Relaxed structures: PtGe

Films of PtGe were cut with (001) or (100) faces. Each has the bulk's composition, and bare surfaces. The in-plane lattice was held at the bulk's, and all atoms relaxed.

The (100) surface of PtGe (Pnma), 11.5 Å film, relaxed in r2SCAN (VASP):
16
Lattice="3.7177 0 0 0 6.1165 0 0 0 23.7262" pbc="T T F"
Ge 2.788 5.546 6.497
Pt 0.929 4.186 7.466
Pt 2.788 1.771 7.632
Ge 0.929 0.456 8.493
Ge 2.788 3.655 9.268
Pt 0.929 5.024 10.434
Pt 2.788 1.22 10.474
Ge 0.929 2.608 11.416
Ge 2.788 5.667 12.31
Pt 2.788 1.965 13.292
Pt 0.929 4.278 13.252
Ge 0.929 0.597 14.458
Ge 2.788 3.514 15.233
Pt 0.929 4.829 16.094
Pt 2.788 1.128 16.261
Ge 0.929 2.488 17.229
